Relaxed structures: AuS

The crystal structure of AuS was changed from P21/c to NiAs type, C2/m or rocksalt. The composition was held, and the atoms and the lattice relaxed within each structure's symmetry.

AuS (P21/c), relaxed in r2SCAN+D3(BJ) (VASP):
{"group": "P2_1/c", "cell": {"a": 6.398, "b": 4.299, "c": 6.437, "beta": 113.74}, "sites": [["Au", "2a", 0, 0, 0], ["Au", "2d", 0.5, 0, 0.5], ["S", "4e", 0.2203, 0.1497, 0.791]]}

AuS (P21/c), relaxed in rev-vdW-DF2 (VASP):
{"group": "P2_1/c", "cell": {"a": 6.38, "b": 4.326, "c": 6.456, "beta": 113.51}, "sites": [["Au", "2a", 0, 0, 0], ["Au", "2d", 0.5, 0, 0.5], ["S", "4e", 0.223, 0.144, 0.7873]]}

AuS (P21/c), relaxed in vdW-DF3-opt2 (Quantum ESPRESSO):
{"group": "P2_1/c", "cell": {"a": 6.371, "b": 4.315, "c": 6.452, "beta": 113.28}, "sites": [["Au", "2a", 0, 0, 0], ["Au", "2d", 0.5, 0, 0.5], ["S", "4e", 0.2236, 0.1424, 0.7862]]}

AuS (P21/c), relaxed in PBEsol+D3(BJ) (Quantum ESPRESSO):
{"group": "P2_1/c", "cell": {"a": 6.082, "b": 4.219, "c": 6.248, "beta": 112.06}, "sites": [["Au", "2a", 0, 0, 0], ["Au", "2d", 0.5, 0, 0.5], ["S", "4e", 0.2324, 0.1277, 0.7744]]}

AuS (P63/mmc), unstable to distortion according to a learned potential, relaxed in r2SCAN+D3(BJ) (VASP):
{"group": "P6_3/mmc", "cell": {"a": 3.847, "c": 5.781}, "sites": [["Au", "2a", 0, 0, 0], ["S", "2c", "1/3", "2/3", 0.25]]}

AuS (P63/mmc), unstable to distortion according to a learned potential, relaxed in rev-vdW-DF2 (VASP):
{"group": "P6_3/mmc", "cell": {"a": 3.891, "c": 5.758}, "sites": [["Au", "2a", 0, 0, 0], ["S", "2c", "1/3", "2/3", 0.25]]}

AuS (P63/mmc), unstable to distortion according to a learned potential, relaxed in PBEsol+D3(BJ) (Quantum ESPRESSO):
{"group": "P6_3/mmc", "cell": {"a": 3.815, "c": 5.617}, "sites": [["Au", "2a", 0, 0, 0], ["S", "2c", "1/3", "2/3", 0.25]]}

AuS (P63/mmc), unstable to distortion according to a learned potential, relaxed in LDA (SIESTA):
{"group": "P6_3/mmc", "cell": {"a": 3.807, "c": 5.77}, "sites": [["Au", "2a", 0, 0, 0], ["S", "2c", "1/3", "2/3", 0.25]]}

AuS (C2/m), relaxed in r2SCAN+D3(BJ) (VASP):
{"group": "C2/m", "cell": {"a": 8.206, "b": 3.5, "c": 6.203, "beta": 103.87}, "sites": [["Au", "2a", 0, 0, 0], ["Au", "2d", 0, 0.5, 0.5], ["S", "4i", 0.144, 0, 0.725]]}

AuS (C2/m), relaxed in rev-vdW-DF2 (VASP):
{"group": "C2/m", "cell": {"a": 8.167, "b": 3.534, "c": 6.213, "beta": 104.62}, "sites": [["Au", "2a", 0, 0, 0], ["Au", "2d", 0, 0.5, 0.5], ["S", "4i", 0.1479, 0, 0.7271]]}

AuS (C2/m), relaxed in PBEsol+D3(BJ) (Quantum ESPRESSO) (doubtful: it relaxed to a cell whose proportions differ from the given one's by over 8%):
{"group": "C2/m", "cell": {"a": 7.388, "b": 3.506, "c": 6.177, "beta": 108.72}, "sites": [["Au", "2a", 0, 0, 0], ["Au", "2d", 0, 0.5, 0.5], ["S", "4i", 0.1665, 0, 0.7403]]}

AuS (C2/m), relaxed in LDA (SIESTA) (doubtful: it relaxed to a cell whose proportions differ from the given one's by over 8%):
{"group": "C2/m", "cell": {"a": 7.449, "b": 3.52, "c": 6.1, "beta": 108.28}, "sites": [["Au", "2a", 0, 0, 0], ["Au", "2d", 0, 0.5, 0.5], ["S", "4i", 0.1725, 0, 0.7405]]}

AuS (Fm-3m), unstable to distortion according to a learned potential, relaxed in r2SCAN+D3(BJ) (VASP):
{"group": "Fm-3m", "cell": {"a": 5.2}, "sites": [["Au", "4a", 0, 0, 0], ["S", "4b", 0, 0, 0.5]]}

AuS (Fm-3m), unstable to distortion according to a learned potential, relaxed in rev-vdW-DF2 (VASP):
{"group": "Fm-3m", "cell": {"a": 5.236}, "sites": [["Au", "4a", 0, 0, 0], ["S", "4b", 0, 0, 0.5]]}

AuS (Fm-3m), unstable to distortion according to a learned potential, relaxed in vdW-DF3-opt2 (Quantum ESPRESSO):
{"group": "Fm-3m", "cell": {"a": 5.232}, "sites": [["Au", "4a", 0, 0, 0], ["S", "4b", 0, 0, 0.5]]}

AuS (Fm-3m), unstable to distortion according to a learned potential, relaxed in PBEsol+D3(BJ) (Quantum ESPRESSO):
{"group": "Fm-3m", "cell": {"a": 5.117}, "sites": [["Au", "4a", 0, 0, 0], ["S", "4b", 0, 0, 0.5]]}

AuS (Fm-3m), unstable to distortion according to a learned potential, relaxed in LDA (SIESTA):
{"group": "Fm-3m", "cell": {"a": 5.148}, "sites": [["Au", "4a", 0, 0, 0], ["S", "4b", 0, 0, 0.5]]}
